Relaxed structures: SnSiGe2

Biaxial strain was applied to SnSiGe2 in the (001) plane. Positive strain is tensile. The atoms and the rest of the lattice relaxed, so that the only stress is the imposed one.

SnSiGe2 (P-4m2), -0.75% biaxial strain in the (001) plane, relaxed in r2SCAN (VASP):
{"group": "P-4m2", "cell": {"a": 4.08, "c": 5.888}, "sites": [["Ge", "2g", 0, 0.5, 0.2743], ["Si", "1c", 0.5, 0.5, 0.5], ["Sn", "1a", 0, 0, 0]]}

SnSiGe2 (P-4m2), -0.75% biaxial strain in the (001) plane, relaxed in PBEsol (Quantum ESPRESSO):
{"group": "P-4m2", "cell": {"a": 4.075, "c": 5.869}, "sites": [["Ge", "2g", 0, 0.5, 0.2745], ["Si", "1c", 0.5, 0.5, 0.5], ["Sn", "1a", 0, 0, 0]]}

SnSiGe2 (P-4m2), -0.75% biaxial strain in the (001) plane, relaxed in SCAN (VASP):
{"group": "P-4m2", "cell": {"a": 4.081, "c": 5.887}, "sites": [["Ge", "2g", 0, 0.5, 0.2745], ["Si", "1c", 0.5, 0.5, 0.5], ["Sn", "1a", 0, 0, 0]]}

SnSiGe2 (P-4m2), -1.5% biaxial strain in the (001) plane, relaxed in r2SCAN (VASP):
{"group": "P-4m2", "cell": {"a": 4.049, "c": 5.922}, "sites": [["Ge", "2g", 0, 0.5, 0.2744], ["Si", "1c", 0.5, 0.5, 0.5], ["Sn", "1a", 0, 0, 0]]}

SnSiGe2 (P-4m2), -1.5% biaxial strain in the (001) plane, relaxed in PBEsol (Quantum ESPRESSO):
{"group": "P-4m2", "cell": {"a": 4.045, "c": 5.905}, "sites": [["Ge", "2g", 0, 0.5, 0.2745], ["Si", "1c", 0.5, 0.5, 0.5], ["Sn", "1a", 0, 0, 0]]}

SnSiGe2 (P-4m2), -1.5% biaxial strain in the (001) plane, relaxed in SCAN (VASP):
{"group": "P-4m2", "cell": {"a": 4.05, "c": 5.923}, "sites": [["Ge", "2g", 0, 0.5, 0.2745], ["Si", "1c", 0.5, 0.5, 0.5], ["Sn", "1a", 0, 0, 0]]}

SnSiGe2 (P-4m2), -2.25% biaxial strain in the (001) plane, relaxed in r2SCAN (VASP):
{"group": "P-4m2", "cell": {"a": 4.018, "c": 5.955}, "sites": [["Ge", "2g", 0, 0.5, 0.2744], ["Si", "1c", 0.5, 0.5, 0.5], ["Sn", "1a", 0, 0, 0]]}

SnSiGe2 (P-4m2), -2.25% biaxial strain in the (001) plane, relaxed in PBEsol (Quantum ESPRESSO):
{"group": "P-4m2", "cell": {"a": 4.014, "c": 5.941}, "sites": [["Ge", "2g", 0, 0.5, 0.2745], ["Si", "1c", 0.5, 0.5, 0.5], ["Sn", "1a", 0, 0, 0]]}

SnSiGe2 (P-4m2), -2.25% biaxial strain in the (001) plane, relaxed in SCAN (VASP):
{"group": "P-4m2", "cell": {"a": 4.02, "c": 5.957}, "sites": [["Ge", "2g", 0, 0.5, 0.2746], ["Si", "1c", 0.5, 0.5, 0.5], ["Sn", "1a", 0, 0, 0]]}

SnSiGe2 (P-4m2), -2.25% biaxial strain in the (001) plane, other dimensions held, relaxed in r2SCAN (VASP):
{"group": "P-4m2", "cell": {"a": 4.018, "c": 5.856}, "sites": [["Ge", "2g", 0, 0.5, 0.2748], ["Si", "1c", 0.5, 0.5, 0.5], ["Sn", "1a", 0, 0, 0]]}

SnSiGe2 (P-4m2), -2.25% biaxial strain in the (001) plane, other dimensions held, relaxed in PBEsol (Quantum ESPRESSO):
{"group": "P-4m2", "cell": {"a": 4.014, "c": 5.836}, "sites": [["Ge", "2g", 0, 0.5, 0.2749], ["Si", "1c", 0.5, 0.5, 0.5], ["Sn", "1a", 0, 0, 0]]}

SnSiGe2 (P-4m2), -2.25% biaxial strain in the (001) plane, other dimensions held, relaxed in SCAN (VASP):
{"group": "P-4m2", "cell": {"a": 4.02, "c": 5.853}, "sites": [["Ge", "2g", 0, 0.5, 0.2749], ["Si", "1c", 0.5, 0.5, 0.5], ["Sn", "1a", 0, 0, 0]]}
